Relaxed structures: Lu3O

Biaxial strain was applied to Lu3O in the (10-10) plane. Positive strain is tensile. The atoms and the rest of the lattice relaxed, so that the only stress is the imposed one.

Lu3O (P63/mcm), relaxed in r2SCAN:
{"group": "P6_3/mcm", "cell": {"a": 5.978, "c": 5.552}, "sites": [["Lu", "6g", 0, 0.3197, 0.25], ["O", "2b", 0, 0, 0]]}

Lu3O (P63/mcm), relaxed in r2SCAN+SOC:
{"group": "P6_3/mcm", "cell": {"a": 5.966, "c": 5.546}, "sites": [["Lu", "6g", 0, 0.3199, 0.25], ["O", "2b", 0, 0, 0]]}

Lu3O (P63/mcm), -1.6% biaxial strain in the (10-10) plane, relaxed in r2SCAN:
{"group": "Cmcm", "cell": {"a": 10.479, "b": 5.882, "c": 5.463}, "sites": [["Lu", "4c", 0, 0.3182, 0.75], ["Lu", "8g", 0.16, 0.1635, 0.25], ["O", "4a", 0, 0, 0]]}

Lu3O (P63/mcm), -1.6% biaxial strain in the (10-10) plane, relaxed in PBEsol:
{"group": "Cmcm", "cell": {"a": 10.373, "b": 5.824, "c": 5.383}, "sites": [["Lu", "4c", 0, 0.3209, 0.75], ["Lu", "8g", 0.161, 0.1639, 0.25], ["O", "4a", 0, 0, 0]]}

Lu3O (P63/mcm), -1.6% biaxial strain in the (10-10) plane, relaxed in HSE06:
{"group": "Cmcm", "cell": {"a": 10.575, "b": 5.931, "c": 5.528}, "sites": [["Lu", "4c", 0, 0.3162, 0.75], ["Lu", "8g", 0.1596, 0.1636, 0.25], ["O", "4a", 0, 0, 0]]}

Lu3O (P63/mcm), -0.8% biaxial strain in the (10-10) plane, relaxed in r2SCAN:
{"group": "Cmcm", "cell": {"a": 10.415, "b": 5.93, "c": 5.508}, "sites": [["Lu", "4c", 0, 0.3188, 0.75], ["Lu", "8g", 0.1599, 0.1617, 0.25], ["O", "4a", 0, 0, 0]]}

Lu3O (P63/mcm), -0.8% biaxial strain in the (10-10) plane, relaxed in PBEsol:
{"group": "Cmcm", "cell": {"a": 10.312, "b": 5.871, "c": 5.427}, "sites": [["Lu", "4c", 0, 0.3212, 0.75], ["Lu", "8g", 0.1609, 0.1624, 0.25], ["O", "4a", 0, 0, 0]]}

Lu3O (P63/mcm), -0.8% biaxial strain in the (10-10) plane, relaxed in HSE06:
{"group": "Cmcm", "cell": {"a": 10.507, "b": 5.979, "c": 5.573}, "sites": [["Lu", "4c", 0, 0.3173, 0.75], ["Lu", "8g", 0.1595, 0.1615, 0.25], ["O", "4a", 0, 0, 0]]}

Lu3O (P63/mcm), +0.8% biaxial strain in the (10-10) plane, relaxed in r2SCAN:
{"group": "Cmcm", "cell": {"a": 10.295, "b": 6.026, "c": 5.596}, "sites": [["Lu", "4c", 0, 0.3207, 0.25], ["Lu", "8g", 0.1598, 0.1579, 0.75], ["O", "4a", 0, 0, 0]]}

Lu3O (P63/mcm), +0.8% biaxial strain in the (10-10) plane, relaxed in PBEsol:
{"group": "Cmcm", "cell": {"a": 10.194, "b": 5.966, "c": 5.514}, "sites": [["Lu", "4c", 0, 0.3224, 0.25], ["Lu", "8g", 0.1608, 0.1593, 0.75], ["O", "4a", 0, 0, 0]]}

Lu3O (P63/mcm), +0.8% biaxial strain in the (10-10) plane, relaxed in HSE06:
{"group": "Cmcm", "cell": {"a": 10.377, "b": 6.075, "c": 5.663}, "sites": [["Lu", "4c", 0, 0.3204, 0.25], ["Lu", "8g", 0.1593, 0.1572, 0.75], ["O", "4a", 0, 0, 0]]}

Lu3O (P63/mcm), +1.6% biaxial strain in the (10-10) plane, relaxed in r2SCAN:
{"group": "Cmcm", "cell": {"a": 10.24, "b": 6.073, "c": 5.641}, "sites": [["Lu", "4c", 0, 0.3218, 0.25], ["Lu", "8g", 0.1597, 0.1559, 0.75], ["O", "4a", 0, 0, 0]]}

Lu3O (P63/mcm), +1.6% biaxial strain in the (10-10) plane, relaxed in PBEsol:
{"group": "Cmcm", "cell": {"a": 10.141, "b": 6.013, "c": 5.558}, "sites": [["Lu", "4c", 0, 0.3232, 0.25], ["Lu", "8g", 0.1607, 0.1576, 0.75], ["O", "4a", 0, 0, 0]]}

Lu3O (P63/mcm), +1.6% biaxial strain in the (10-10) plane, relaxed in r2SCAN+SOC:
{"group": "Cmcm", "cell": {"a": 10.22, "b": 6.061, "c": 5.635}, "sites": [["Lu", "4c", 0, 0.322, 0.75], ["Lu", "8g", 0.1598, 0.156, 0.25], ["O", "4a", 0, 0, 0]]}

Lu3O (P63/mcm), +1.6% biaxial strain in the (10-10) plane, relaxed in HSE06:
{"group": "Cmcm", "cell": {"a": 10.321, "b": 6.123, "c": 5.707}, "sites": [["Lu", "4c", 0, 0.3221, 0.25], ["Lu", "8g", 0.1591, 0.155, 0.75], ["O", "4a", 0, 0, 0]]}

Lu3O (P63/mcm), +1.6% biaxial strain in the (10-10) plane, other dimensions held, relaxed in r2SCAN:
{"group": "Cmcm", "cell": {"a": 10.354, "b": 6.073, "c": 5.641}, "sites": [["Lu", "4c", 0, 0.3201, 0.25], ["Lu", "8g", 0.1593, 0.1571, 0.75], ["O", "4a", 0, 0, 0]]}

Lu3O (P63/mcm), +1.6% biaxial strain in the (10-10) plane, other dimensions held, relaxed in PBEsol:
{"group": "Cmcm", "cell": {"a": 10.251, "b": 6.013, "c": 5.558}, "sites": [["Lu", "4c", 0, 0.3217, 0.25], ["Lu", "8g", 0.1603, 0.1584, 0.75], ["O", "4a", 0, 0, 0]]}

Lu3O (P63/mcm), +1.6% biaxial strain in the (10-10) plane, other dimensions held, relaxed in HSE06:
{"group": "Cmcm", "cell": {"a": 10.439, "b": 6.123, "c": 5.707}, "sites": [["Lu", "4c", 0, 0.3199, 0.25], ["Lu", "8g", 0.1588, 0.1563, 0.75], ["O", "4a", 0, 0, 0]]}
